Relaxed structures: HfZr5N6

One point defect at a time was put into HfZr5N6: Zr vacancy (site 2 of 3); N interstitial. The perfect cell has 24 atoms. Its lattice was held, and the atoms relaxed.

A neutral Zr vacancy (site 2 of 3) in HfZr5N6 (C2/m), 24-atom cell, relaxed in PBEsol:
23
Lattice="0 6.4255 0 1.8547 -3.2127 -5.245 -8.3513 1.6064 -0.0018" pbc="T T T"
Zr -3.665 3.213 -5.198
Hf -6.443 4.812 -5.222
N -2.81 -1.54 -3.981
N 0.005 -0.003 -3.953
N -2.813 1.54 -3.978
N -5.588 3.195 -3.951
N 0.091 3.214 -4.005
N -5.595 0.015 -3.938
Zr -1.861 -0.001 -2.631
Zr -4.588 1.634 -2.619
Zr 0.872 1.632 -2.628
Zr -4.582 4.793 -2.615
Zr 0.882 4.792 -2.624
N -3.699 0.003 -1.311
N -6.507 1.593 -1.323
N -3.779 3.211 -1.257
N -6.519 4.836 -1.306
N -0.875 1.541 -1.233
N -0.873 4.884 -1.235
Zr -2.792 1.608 -0.001
Zr -5.629 3.22 -0.031
Hf -0.049 3.212 -0.05
Zr -2.791 4.818 -0.001

A neutral N interstitial in HfZr5N6 (C2/m), 24-atom cell, relaxed in PBEsol:
25
Lattice="0 6.4255 0 1.8547 -3.2127 -5.245 -8.3513 1.6064 -0.0018" pbc="T T T"
Hf -6.479 1.615 -5.238
Hf -6.473 4.808 -5.234
N -3.067 -1.6 -4.034
N 0.158 0.189 -4.015
N 0.149 3.022 -4.015
N -5.563 3.22 -3.961
N -5.589 -0.006 -3.946
N -2.785 1.605 -3.914
N -0.963 4.822 -3.283
Zr 0.92 -1.607 -2.626
Zr -1.872 0.021 -2.617
Zr -4.659 1.607 -2.626
Zr -7.399 3.214 -2.625
Zr -1.864 3.193 -2.614
Zr -4.655 4.816 -2.607
N -3.703 0.015 -1.322
N -6.512 1.587 -1.3
N -0.914 1.607 -1.286
N -3.7 3.198 -1.32
N -6.525 4.835 -1.308
N -0.882 4.815 -1.049
Zr -2.793 1.606 -0.019
Zr -5.567 3.23 -0.018
Zr -2.783 4.819 0
Zr -5.565 6.41 -0.012
